Relaxed structures: SrNi2Ge2

Films of SrNi2Ge2 with (100) faces were cut to different thicknesses. Each has the bulk's composition, and bare surfaces. Indices refer to the conventional cell of the ordered crystal (I4/mmm). The in-plane lattice was held at the bulk's, and all atoms relaxed.

The (100) surface of SrNi2Ge2 (I4/mmm), 4.2 Å film, relaxed in PBE (GPAW):
10
Lattice="10.3476 0 0 0 4.2001 0 0 0 15.0968" pbc="T T F"
Ge 1.47 2.1 6.313
Ge 8.877 2.1 6.313
Sr 5.174 2.1 6.558
Ni 2.362 0 6.857
Ni 7.986 0 6.857
Ni 2.812 2.1 8.24
Ni 7.536 2.1 8.24
Sr 0 0 8.539
Ge 3.704 0 8.784
Ge 6.644 0 8.784

The (100) surface of SrNi2Ge2 (I4/mmm), 6.3 Å film, relaxed in PBE (GPAW):
15
Lattice="10.3476 0 0 0 4.2001 0 0 0 17.1935" pbc="T T F"
Sr 5.174 2.1 6.294
Ge 1.669 2.1 6.406
Ge 8.678 2.1 6.406
Ni 2.524 0 6.799
Ni 7.824 0 6.799
Sr 0 0 8.597
Ge 3.906 0 8.597
Ge 6.441 0 8.597
Ni 2.718 2.1 8.597
Ni 7.63 2.1 8.597
Ni 2.524 0 10.395
Ni 7.824 0 10.395
Ge 1.669 2.1 10.788
Ge 8.678 2.1 10.788
Sr 5.174 2.1 10.899

The (100) surface of SrNi2Ge2 (I4/mmm), 8.4 Å film, relaxed in PBE (GPAW):
20
Lattice="10.3476 0 0 0 4.2001 0 0 0 19.2903" pbc="T T F"
Ge 1.842 2.1 6.316
Ge 8.506 2.1 6.316
Sr 5.174 2.1 6.394
Ni 2.69 0 6.808
Ni 7.658 0 6.808
Sr 0 0 8.21
Ni 2.69 2.1 8.557
Ni 7.657 2.1 8.557
Ge 3.845 0 8.804
Ge 6.502 0 8.804
Ge 1.328 2.1 10.487
Ge 9.019 2.1 10.487
Ni 2.484 0 10.733
Ni 7.864 0 10.733
Sr 5.174 2.1 11.081
Ni 2.484 2.1 12.482
Ni 7.864 2.1 12.482
Sr 0 0 12.897
Ge 3.332 0 12.974
Ge 7.015 0 12.974
